Relaxed structures: Ca2MgPbGe2

The Pb and Ca atoms of Ca2MgPbGe2 were arranged in different patterns on the sites that they share. All patterns used one cell of 12 atoms with 6 of these sites, and the atoms and the lattice relaxed.

Ca2MgPbGe2 (P-4m2), P-4m2 order with 100% unlike pairs, relaxed in PBE (GPAW):
{"group": "P-4m2", "cell": {"a": 4.947, "c": 6.985}, "sites": [["Ca", "1b", 0.5, 0.5, 0], ["Ca", "1d", 0, 0, 0.5], ["Ge", "2g", 0, 0.5, 0.2645], ["Mg", "1c", 0.5, 0.5, 0.5], ["Pb", "1a", 0, 0, 0]]}

Ca2MgPbGe2 (P-4m2), P-4m2 order with 67% unlike pairs, relaxed in PBE (GPAW):
{"group": "P-4m2", "cell": {"a": 4.928, "c": 7.133}, "sites": [["Ca", "1a", 0, 0, 0], ["Ca", "1d", 0, 0, 0.5], ["Ge", "2g", 0, 0.5, 0.2619], ["Mg", "1c", 0.5, 0.5, 0.5], ["Pb", "1b", 0.5, 0.5, 0]]}

Ca2MgPbGe2 (P-4m2), P-4m2 order with 33% unlike pairs, relaxed in PBE (GPAW):
{"group": "P-4m2", "cell": {"a": 5.05, "c": 6.809}, "sites": [["Ca", "1a", 0, 0, 0], ["Ca", "1b", 0.5, 0.5, 0], ["Ge", "2g", 0, 0.5, 0.2592], ["Mg", "1c", 0.5, 0.5, 0.5], ["Pb", "1d", 0, 0, 0.5]]}
